Hexagonal HgMoN2 from first principles

This crystal was built from ZnMoN2 (P63mc) by replacing Zn by Hg.

Method
We optimised the atoms and lattice with plane-wave PBEsol in our DFT code, keeping the symmetry. For comparison we relaxed it with the hybrid HSE06 (our DFT code) and the machine-learned potential PET-OMat-S.

Computing times, on virtual CPUs of a shared AMD EPYC server
Method | k-points | One run
PBEsol (our DFT code) | 14×14×3 | 36 s on 1 CPU
r2SCAN (our DFT code) | 14×14×3 | 31 s on 1 CPU
MS1 (VASP) | 14×14×3 | not given
HSE06 (our DFT code) | 13×13×3 | 56 s on 6 CPUs
RPA@r2SCAN (VASP) | n/a | not given
PET-OMat-S | n/a | under 1 s on 1 CPU
One run is the wall time to compute the 8-atom cell from scratch, at fixed geometry with those k-points, plus any analysis of its bands, orbitals and charges, which differs between methods. The RPA's time for a cell covers about twenty starts of its program, on the primitive cell and several k-meshes, which count as one run.

A machine-learned potential finds that this structure, once disturbed, distorts and gains at least 126 meV per atom. HSE06 tends to make a metal's bands too wide and its moments too large, so a GGA is often nearer to measurement. The density of states is a broadened average over interpolated bands, and can be 20% or more from the value at the Fermi level itself.

Properties
Method | Formation energy (eV/atom) | Volume per atom (Å³) | Density of states at E_F (states/eV per atom) | Highest phonon at Γ (cm⁻¹)
PBEsol | −0.035 | 12.24 | 0.21 | 705
HSE06 | 0.206 | 12.13 | 0.14 | n/a
PET-OMat-S | 0.092 | 12.89 | n/a | 655

It has no band gap in PBEsol, and the states at the Fermi level are mainly N p and Mo d. It has none in HSE06 either.

Stability
At 0 K, PBEsol finds it unstable, with imaginary vibration at the zone centre (down to 42i cm⁻¹). The RPA's numerical error is about 5 meV per atom in a crystal with a clear gap and 15 in one without, or at times three times that, so it doesn't resolve smaller differences. In RPA@r2SCAN (VASP), at the PBEsol geometry and so with some strain energy, this crystal's formation energy from the elements is 0.173 eV/atom.

Structure
The crystal is hexagonal (P63mc). Its primitive cell in JSON:
{"lattice_angstrom": [[1.4751, 0.0, 2.555], [-2.9502, 0.0, 0.0], [0.0, -12.9869, 0.0]], "species": ["N", "N", "N", "N", "Hg", "Hg", "Mo", "Mo"], "fractional": [[0.3333, 0.6667, 0.6387], [0.6667, 0.3333, 0.1387], [0.3333, 0.6667, 0.8198], [0.6667, 0.3333, 0.3198], [0.3333, 0.6667, 0.9885], [0.6667, 0.3333, 0.4885], [0.3333, 0.6667, 0.2303], [0.6667, 0.3333, 0.7303]]}